ScInCrO5 (Cmc21)

The starting structure is that of Sc2TiO5 (Cmc21), with Ti replaced by Cr, and the Sc on one of its sites replaced by In.

Method
VASP relaxed the atoms and the lattice in PBE+U, with PBE PAW potentials (O, Sc_sv, Cr_pv, In_d), a 520 eV cutoff, Gaussian smearing of 0.05 eV, U = 3.7 eV on Cr d and 6×6×2 k-points along the computed cell's own vectors. r2SCAN was run once at that geometry, with no U, from the same starting spins. Its potential for Cr has the 3p shell in the core. The spins are collinear and spin–orbit coupling is left out, so no moment has an orbital part. An atom's moment is the part within a sphere round it, so the atoms' moments needn't add up to the cell's. In a test, such moments on V to Ni lay typically 0.2 to 0.4 μB from measured ordered moments. In a test, a search of spin orders like the one below ended with antiparallel spins for three in four known antiferromagnets, and with parallel ones for seven in eight ferromagnets.

Computing times, on virtual CPUs of a shared server
Method | k-points | Work | Runs | Total CPU time
PBE+U (VASP) | 6×6×2 | 1 cell of 16 atoms, relaxed | 4 | 92 min
r2SCAN (VASP) | 6×6×2 | 1 cell of 16 atoms, fixed geometry | 1 | 56 min
A total includes any relaxation, mostly from another method's geometry, and further runs for band edges, spin states, other properties or references, whose cells and meshes can differ.

The PBE+U formation energy is against the pure elements, each relaxed by the same method but with no U on Cr. It includes the fitted corrections of Wang et al. (2021) that the Materials Project uses: −0.687 eV for each O and −1.999 eV for each Cr. In a test on known compounds, such values lay typically 0.05 eV per atom from measured enthalpies, and over 0.18 in one case of ten. It doesn't show whether the crystal is stable against other compounds.

Results
Net spin moment of the 16-atom cell: PBE+U gives 4.00 μB, r2SCAN gives 4.00 μB
Formation energy: PBE+U gives −2.549 eV/atom
Volume: PBE+U gives 13.08 Å³ per atom

In PBE+U the state given has parallel spins, and a gap at the computed k-points. Its spins started with sizes of 4 μB on Cr. The crystal was first relaxed from a start with parallel spins, and one other pattern of signs was then tried at that geometry. The first state is the one given. The other had antiparallel spins that cancel, and lay 2 meV per atom of Cr above it. So small a difference leaves the true order open. The relaxation kept the symmetry of the atoms and their starting spins. Any distortions of under 0.02 Å were then averaged out.

Structure
The crystal is orthorhombic (Cmc21). Its 16-atom cell in POSCAR format:
ScInCrO5
1.0
1.9238 -5.1276 0
1.9238 5.1276 0
0 0 10.6073
O Sc Cr In
10 2 2 2
Direct
0.553 0.447 0.8936
0.8149 0.1851 0.5679
0.7196 0.2804 0.2398
0.7997 0.2003 0.9458
0.531 0.469 0.6126
0.2804 0.7196 0.7398
0.1851 0.8149 0.0679
0.447 0.553 0.3936
0.469 0.531 0.1126
0.2003 0.7997 0.4458
0.6361 0.3639 0.4361
0.3639 0.6361 0.9361
0.636 0.364 0.0566
0.364 0.636 0.5566
0.6883 0.3117 0.7474
0.3117 0.6883 0.2474

Spin moments in μB, in the same order of atoms:
PBE+U: −0.01 −0.07 −0.01 −0.02 −0.10 −0.01 −0.07 −0.01 −0.10 −0.02 0.01 0.01 2.17 2.17 0.02 0.02
r2SCAN: 0.02 −0.08 0.00 −0.02 −0.10 0.00 −0.08 0.02 −0.10 −0.02 0.01 0.01 2.12 2.12 0.02 0.02